Relaxed structures: Ga4P2AsSb

Superlattices of Ga4P2AsSb and Al4P2AsSb were built with (001) interfaces. Each has n planes of Ga and then n of Al, and n was varied. Indices refer to the conventional cell of the ordered crystal (Cm). Each stands free: its atoms and lattice relaxed, so the two kinds of layer share one in-plane lattice. The two pure crystals are given unstrained, in the same structure.

Al2Ga2P2AsSb (Cm), 4 + 4 superlattice, relaxed in PBEsol (VASP):
{"group": "Cm", "cell": {"a": 13.333, "b": 4.014, "c": 13.904, "beta": 100.03}, "sites": [["Al", "2a", 0.2559, 0.5, 0.6177], ["Al", "2a", 0.261, 0, 0.8854], ["Al", "2a", 0.485, 0, 0.7479], ["Al", "2a", 0.498, 0.5, 0.4981], ["As", "2a", 0.1866, 0, 0.5313], ["As", "2a", 0.1877, 0, 0.0324], ["Ga", "2a", 0.2558, 0.5, 0.1196], ["Ga", "2a", 0.2597, 0, 0.3841], ["Ga", "2a", 0.4867, 0, 0.2473], ["Ga", "2a", 0.4997, 0.5, 0.0007], ["P", "2a", 0.4354, 0.5, 0.1535], ["P", "2a", 0.4361, 0.5, 0.6528], ["P", "2a", 0.4394, 0, 0.4077], ["P", "2a", 0.441, 0, 0.9101], ["Sb", "2a", 0.1856, 0.5, 0.7805], ["Sb", "2a", 0.1864, 0.5, 0.2811]]}
